Relaxed structures: Ti2CoCuAl4

One point defect at a time was put into Ti2CoCuAl4: Al vacancy (8-fold site); Cu-on-Ti antisite. The perfect cell has 32 atoms. Its lattice was held, and the atoms relaxed.

Ti2CoCuAl4 (R-3m), relaxed in SG4 (VASP):
{"group": "R-3m", "cell": {"a": 4.321, "c": 20.707}, "sites": [["Al", "6c", 0, 0, 0.1152], ["Al", "6c", 0, 0, 0.3693], ["Co", "3a", 0, 0, 0], ["Cu", "3b", 0, 0, 0.5], ["Ti", "6c", 0, 0, 0.2393]]}

A neutral Al vacancy (8-fold site) in Ti2CoCuAl4 (R-3m), 32-atom cell, spin-polarized, relaxed in r2SCAN (our DFT code):
{"group": "R3m", "cell": {"a": 8.665, "c": 20.717}, "sites": [["Al", "3a", 0, 0, 0.3673], ["Al", "3a", 0, 0, 0.6288], ["Al", "3a", 0, 0, 0.8851], ["Al", "9b", 0.0194, 0.5097, 0.3679], ["Al", "9b", 0.0262, 0.5131, 0.1137], ["Al", "9b", 0.1726, 0.3451, 0.967], ["Al", "9b", 0.1739, 0.3477, 0.2161], ["Co", "3a", 0, 0, 0.0016], ["Co", "9b", 0.1688, 0.3377, 0.332], ["Cu", "3a", 0, 0, 0.5], ["Cu", "9b", 0.0141, 0.5071, 0.5013], ["Ti", "3a", 0, 0, 0.2215], ["Ti", "3a", 0, 0, 0.7635], ["Ti", "9b", 0.1089, 0.5544, 0.7648], ["Ti", "9b", 0.1723, 0.3446, 0.5763]]}

A neutral Al vacancy (8-fold site) in Ti2CoCuAl4 (R-3m), 32-atom cell, spin-polarized, relaxed in PBEsol (our DFT code):
{"group": "R3m", "cell": {"a": 8.63, "c": 20.678}, "sites": [["Al", "3a", 0, 0, 0.3659], ["Al", "3a", 0, 0, 0.6281], ["Al", "3a", 0, 0, 0.8876], ["Al", "9b", 0.0186, 0.5093, 0.3674], ["Al", "9b", 0.0262, 0.5131, 0.113], ["Al", "9b", 0.1704, 0.3408, 0.9675], ["Al", "9b", 0.1732, 0.3463, 0.2159], ["Co", "3a", 0, 0, 0.0052], ["Co", "9b", 0.1696, 0.3392, 0.331], ["Cu", "3a", 0, 0, 0.4998], ["Cu", "9b", 0.0112, 0.5056, 0.5021], ["Ti", "3a", 0, 0, 0.2203], ["Ti", "3a", 0, 0, 0.7651], ["Ti", "9b", 0.1106, 0.2213, 0.0998], ["Ti", "9b", 0.1726, 0.3451, 0.5743]]}

A neutral Cu-on-Ti antisite in Ti2CoCuAl4 (R-3m), 32-atom cell, relaxed in r2SCAN (our DFT code):
{"group": "R3m", "cell": {"a": 8.665, "c": 20.717}, "sites": [["Al", "3a", 0, 0, 0.1192], ["Al", "3a", 0, 0, 0.3525], ["Al", "3a", 0, 0, 0.614], ["Al", "3a", 0, 0, 0.8661], ["Al", "9b", 0.1678, 0.3356, 0.2062], ["Al", "9b", 0.1686, 0.3371, 0.47], ["Al", "9b", 0.171, 0.3419, 0.7221], ["Al", "9b", 0.1891, 0.3782, 0.9485], ["Co", "3a", 0, 0, 0.5021], ["Co", "9b", 0.0018, 0.5009, 0.5013], ["Cu", "3a", 0, 0, 0.0013], ["Cu", "3a", 0, 0, 0.2277], ["Cu", "9b", 0.1734, 0.3467, 0.3362], ["Ti", "3a", 0, 0, 0.738], ["Ti", "9b", 0.177, 0.3541, 0.5996], ["Ti", "9b", 0.1797, 0.3594, 0.0759]]}

A neutral Cu-on-Ti antisite in Ti2CoCuAl4 (R-3m), 32-atom cell, relaxed in PBEsol (our DFT code):
{"group": "R3m", "cell": {"a": 8.63, "c": 20.678}, "sites": [["Al", "3a", 0, 0, 0.1192], ["Al", "3a", 0, 0, 0.3548], ["Al", "3a", 0, 0, 0.6133], ["Al", "3a", 0, 0, 0.8669], ["Al", "9b", 0.1679, 0.3358, 0.2063], ["Al", "9b", 0.1688, 0.3376, 0.4692], ["Al", "9b", 0.1707, 0.3414, 0.7217], ["Al", "9b", 0.1885, 0.377, 0.9493], ["Co", "3a", 0, 0, 0.4999], ["Co", "9b", 0.002, 0.501, 0.5016], ["Cu", "3a", 0, 0, 0.0007], ["Cu", "3a", 0, 0, 0.2281], ["Cu", "9b", 0.1734, 0.3468, 0.3362], ["Ti", "3a", 0, 0, 0.7382], ["Ti", "9b", 0.1766, 0.3532, 0.5991], ["Ti", "9b", 0.1785, 0.3569, 0.0763]]}

A neutral Cu-on-Ti antisite in Ti2CoCuAl4 (R-3m), 32-atom cell, relaxed in SG4 (VASP):
{"group": "R3m", "cell": {"a": 8.641, "c": 20.707}, "sites": [["Al", "3a", 0, 0, 0.1193], ["Al", "3a", 0, 0, 0.3548], ["Al", "3a", 0, 0, 0.6133], ["Al", "3a", 0, 0, 0.8669], ["Al", "9b", 0.1678, 0.3357, 0.2063], ["Al", "9b", 0.1689, 0.3378, 0.4691], ["Al", "9b", 0.1707, 0.3413, 0.7216], ["Al", "9b", 0.1884, 0.3767, 0.9494], ["Co", "3a", 0, 0, 0.4997], ["Co", "9b", 0.0018, 0.5009, 0.5016], ["Cu", "3a", 0, 0, 0.0006], ["Cu", "3a", 0, 0, 0.2283], ["Cu", "9b", 0.1734, 0.3468, 0.3362], ["Ti", "3a", 0, 0, 0.7383], ["Ti", "9b", 0.1764, 0.3529, 0.5989], ["Ti", "9b", 0.1784, 0.3568, 0.0764]]}
